Relaxed structures: CdZnS2

Biaxial strain was applied to CdZnS2 in the (0001) plane. Positive strain is tensile. Indices refer to the conventional cell of the ordered crystal (P3m1). The atoms and the rest of the lattice relaxed, so that the only stress is the imposed one.

CdZnS2 (P3m1), relaxed in PBE (our DFT code):
{"group": "P3m1", "cell": {"a": 4.007, "c": 19.868}, "sites": [["Cd", "1a", 0, 0, 0.343], ["Cd", "1c", "2/3", "1/3", 0.1642], ["Cd", "1c", "2/3", "1/3", 0.831], ["S", "1a", 0, 0, 0.4715], ["S", "1a", 0, 0, 0.7808], ["S", "1b", "1/3", "2/3", 0.1141], ["S", "1b", "1/3", "2/3", 0.6269], ["S", "1c", "2/3", "1/3", 0.2922], ["S", "1c", "2/3", "1/3", 0.9596], ["Zn", "1a", 0, 0, 0.6626], ["Zn", "1b", "1/3", "2/3", 0.5082], ["Zn", "1b", "1/3", "2/3", 0.9958]]}

CdZnS2 (P3m1), relaxed in LDA (VASP):
{"group": "P3m1", "cell": {"a": 3.899, "c": 19.414}, "sites": [["Cd", "1a", 0, 0, 0.3439], ["Cd", "1c", "2/3", "1/3", 0.1647], ["Cd", "1c", "2/3", "1/3", 0.8314], ["S", "1a", 0, 0, 0.4721], ["S", "1a", 0, 0, 0.7801], ["S", "1b", "1/3", "2/3", 0.1134], ["S", "1b", "1/3", "2/3", 0.6269], ["S", "1c", "2/3", "1/3", 0.2921], ["S", "1c", "2/3", "1/3", 0.9596], ["Zn", "1a", 0, 0, 0.6623], ["Zn", "1b", "1/3", "2/3", 0.5082], ["Zn", "1b", "1/3", "2/3", 0.9953]]}

CdZnS2 (P3m1), -1.5% biaxial strain in the (0001) plane, relaxed in PBE (our DFT code):
{"group": "P3m1", "cell": {"a": 3.947, "c": 20.075}, "sites": [["Cd", "1a", 0, 0, 0.3442], ["Cd", "1c", "2/3", "1/3", 0.1652], ["Cd", "1c", "2/3", "1/3", 0.832], ["S", "1a", 0, 0, 0.4711], ["S", "1a", 0, 0, 0.7797], ["S", "1b", "1/3", "2/3", 0.1131], ["S", "1b", "1/3", "2/3", 0.6261], ["S", "1c", "2/3", "1/3", 0.2915], ["S", "1c", "2/3", "1/3", 0.9589], ["Zn", "1a", 0, 0, 0.6631], ["Zn", "1b", "1/3", "2/3", 0.5088], ["Zn", "1b", "1/3", "2/3", 0.9962]]}

CdZnS2 (P3m1), -1.5% biaxial strain in the (0001) plane, relaxed in LDA (VASP):
{"group": "P3m1", "cell": {"a": 3.84, "c": 19.638}, "sites": [["Cd", "1a", 0, 0, 0.3453], ["Cd", "1c", "2/3", "1/3", 0.1657], ["Cd", "1c", "2/3", "1/3", 0.8326], ["S", "1a", 0, 0, 0.4715], ["S", "1a", 0, 0, 0.779], ["S", "1b", "1/3", "2/3", 0.1122], ["S", "1b", "1/3", "2/3", 0.626], ["S", "1c", "2/3", "1/3", 0.2913], ["S", "1c", "2/3", "1/3", 0.9588], ["Zn", "1a", 0, 0, 0.6628], ["Zn", "1b", "1/3", "2/3", 0.509], ["Zn", "1b", "1/3", "2/3", 0.9958]]}

CdZnS2 (P3m1), -1.5% biaxial strain in the (0001) plane, relaxed in r2SCAN (our DFT code):
{"group": "P3m1", "cell": {"a": 3.905, "c": 19.947}, "sites": [["Cd", "1a", 0, 0, 0.345], ["Cd", "1c", "2/3", "1/3", 0.1654], ["Cd", "1c", "2/3", "1/3", 0.8322], ["S", "1a", 0, 0, 0.4715], ["S", "1a", 0, 0, 0.7791], ["S", "1b", "1/3", "2/3", 0.1124], ["S", "1b", "1/3", "2/3", 0.626], ["S", "1c", "2/3", "1/3", 0.2913], ["S", "1c", "2/3", "1/3", 0.9588], ["Zn", "1a", 0, 0, 0.663], ["Zn", "1b", "1/3", "2/3", 0.5092], ["Zn", "1b", "1/3", "2/3", 0.9961]]}

CdZnS2 (P3m1), -3% biaxial strain in the (0001) plane, relaxed in PBE (our DFT code):
{"group": "P3m1", "cell": {"a": 3.886, "c": 20.284}, "sites": [["Cd", "1a", 0, 0, 0.3454], ["Cd", "1c", "2/3", "1/3", 0.1663], ["Cd", "1c", "2/3", "1/3", 0.833], ["S", "1a", 0, 0, 0.4705], ["S", "1a", 0, 0, 0.7787], ["S", "1b", "1/3", "2/3", 0.112], ["S", "1b", "1/3", "2/3", 0.6253], ["S", "1c", "2/3", "1/3", 0.2907], ["S", "1c", "2/3", "1/3", 0.9581], ["Zn", "1a", 0, 0, 0.6636], ["Zn", "1b", "1/3", "2/3", 0.5095], ["Zn", "1b", "1/3", "2/3", 0.9967]]}

CdZnS2 (P3m1), -3% biaxial strain in the (0001) plane, relaxed in LDA (VASP):
{"group": "P3m1", "cell": {"a": 3.782, "c": 19.864}, "sites": [["Cd", "1a", 0, 0, 0.3465], ["Cd", "1c", "2/3", "1/3", 0.1668], ["Cd", "1c", "2/3", "1/3", 0.8336], ["S", "1a", 0, 0, 0.4709], ["S", "1a", 0, 0, 0.7779], ["S", "1b", "1/3", "2/3", 0.1112], ["S", "1b", "1/3", "2/3", 0.6251], ["S", "1c", "2/3", "1/3", 0.2904], ["S", "1c", "2/3", "1/3", 0.958], ["Zn", "1a", 0, 0, 0.6634], ["Zn", "1b", "1/3", "2/3", 0.5098], ["Zn", "1b", "1/3", "2/3", 0.9965]]}

CdZnS2 (P3m1), -3% biaxial strain in the (0001) plane, relaxed in r2SCAN (our DFT code):
{"group": "P3m1", "cell": {"a": 3.846, "c": 20.163}, "sites": [["Cd", "1a", 0, 0, 0.3462], ["Cd", "1c", "2/3", "1/3", 0.1665], ["Cd", "1c", "2/3", "1/3", 0.8333], ["S", "1a", 0, 0, 0.4709], ["S", "1a", 0, 0, 0.778], ["S", "1b", "1/3", "2/3", 0.1113], ["S", "1b", "1/3", "2/3", 0.6252], ["S", "1c", "2/3", "1/3", 0.2905], ["S", "1c", "2/3", "1/3", 0.958], ["Zn", "1a", 0, 0, 0.6635], ["Zn", "1b", "1/3", "2/3", 0.51], ["Zn", "1b", "1/3", "2/3", 0.9966]]}

CdZnS2 (P3m1), -4.5% biaxial strain in the (0001) plane, relaxed in PBE (our DFT code):
{"group": "P3m1", "cell": {"a": 3.826, "c": 20.496}, "sites": [["Cd", "1a", 0, 0, 0.3466], ["Cd", "1c", "2/3", "1/3", 0.1673], ["Cd", "1c", "2/3", "1/3", 0.834], ["S", "1a", 0, 0, 0.4699], ["S", "1a", 0, 0, 0.7777], ["S", "1b", "1/3", "2/3", 0.111], ["S", "1b", "1/3", "2/3", 0.6245], ["S", "1c", "2/3", "1/3", 0.2899], ["S", "1c", "2/3", "1/3", 0.9573], ["Zn", "1a", 0, 0, 0.6642], ["Zn", "1b", "1/3", "2/3", 0.5102], ["Zn", "1b", "1/3", "2/3", 0.9973]]}

CdZnS2 (P3m1), -4.5% biaxial strain in the (0001) plane, relaxed in LDA (VASP):
{"group": "P3m1", "cell": {"a": 3.723, "c": 20.09}, "sites": [["Cd", "1a", 0, 0, 0.3477], ["Cd", "1c", "2/3", "1/3", 0.1679], ["Cd", "1c", "2/3", "1/3", 0.8346], ["S", "1a", 0, 0, 0.4702], ["S", "1a", 0, 0, 0.7768], ["S", "1b", "1/3", "2/3", 0.1101], ["S", "1b", "1/3", "2/3", 0.6242], ["S", "1c", "2/3", "1/3", 0.2896], ["S", "1c", "2/3", "1/3", 0.9571], ["Zn", "1a", 0, 0, 0.6641], ["Zn", "1b", "1/3", "2/3", 0.5106], ["Zn", "1b", "1/3", "2/3", 0.9971]]}

CdZnS2 (P3m1), -4.5% biaxial strain in the (0001) plane, relaxed in r2SCAN (our DFT code):
{"group": "P3m1", "cell": {"a": 3.786, "c": 20.378}, "sites": [["Cd", "1a", 0, 0, 0.3473], ["Cd", "1c", "2/3", "1/3", 0.1675], ["Cd", "1c", "2/3", "1/3", 0.8343], ["S", "1a", 0, 0, 0.4702], ["S", "1a", 0, 0, 0.777], ["S", "1b", "1/3", "2/3", 0.1103], ["S", "1b", "1/3", "2/3", 0.6243], ["S", "1c", "2/3", "1/3", 0.2897], ["S", "1c", "2/3", "1/3", 0.9572], ["Zn", "1a", 0, 0, 0.6641], ["Zn", "1b", "1/3", "2/3", 0.5107], ["Zn", "1b", "1/3", "2/3", 0.9973]]}

CdZnS2 (P3m1), -4.5% biaxial strain in the (0001) plane, other dimensions held, relaxed in PBE (our DFT code):
{"group": "P3m1", "cell": {"a": 3.826, "c": 19.868}, "sites": [["Cd", "1a", 0, 0, 0.3462], ["Cd", "1c", "2/3", "1/3", 0.1665], ["Cd", "1c", "2/3", "1/3", 0.8333], ["S", "1a", 0, 0, 0.471], ["S", "1a", 0, 0, 0.7783], ["S", "1b", "1/3", "2/3", 0.1116], ["S", "1b", "1/3", "2/3", 0.6254], ["S", "1c", "2/3", "1/3", 0.2907], ["S", "1c", "2/3", "1/3", 0.9582], ["Zn", "1a", 0, 0, 0.6631], ["Zn", "1b", "1/3", "2/3", 0.5094], ["Zn", "1b", "1/3", "2/3", 0.9962]]}

CdZnS2 (P3m1), -4.5% biaxial strain in the (0001) plane, other dimensions held, relaxed in LDA (VASP):
{"group": "P3m1", "cell": {"a": 3.723, "c": 19.414}, "sites": [["Cd", "1a", 0, 0, 0.3473], ["Cd", "1c", "2/3", "1/3", 0.167], ["Cd", "1c", "2/3", "1/3", 0.8339], ["S", "1a", 0, 0, 0.4716], ["S", "1a", 0, 0, 0.7775], ["S", "1b", "1/3", "2/3", 0.1107], ["S", "1b", "1/3", "2/3", 0.6253], ["S", "1c", "2/3", "1/3", 0.2905], ["S", "1c", "2/3", "1/3", 0.9582], ["Zn", "1a", 0, 0, 0.6628], ["Zn", "1b", "1/3", "2/3", 0.5096], ["Zn", "1b", "1/3", "2/3", 0.9957]]}

CdZnS2 (P3m1), -4.5% biaxial strain in the (0001) plane, other dimensions held, relaxed in r2SCAN (our DFT code):
{"group": "P3m1", "cell": {"a": 3.786, "c": 19.733}, "sites": [["Cd", "1a", 0, 0, 0.3469], ["Cd", "1c", "2/3", "1/3", 0.1667], ["Cd", "1c", "2/3", "1/3", 0.8336], ["S", "1a", 0, 0, 0.4714], ["S", "1a", 0, 0, 0.7777], ["S", "1b", "1/3", "2/3", 0.1109], ["S", "1b", "1/3", "2/3", 0.6253], ["S", "1c", "2/3", "1/3", 0.2906], ["S", "1c", "2/3", "1/3", 0.9581], ["Zn", "1a", 0, 0, 0.663], ["Zn", "1b", "1/3", "2/3", 0.5098], ["Zn", "1b", "1/3", "2/3", 0.996]]}
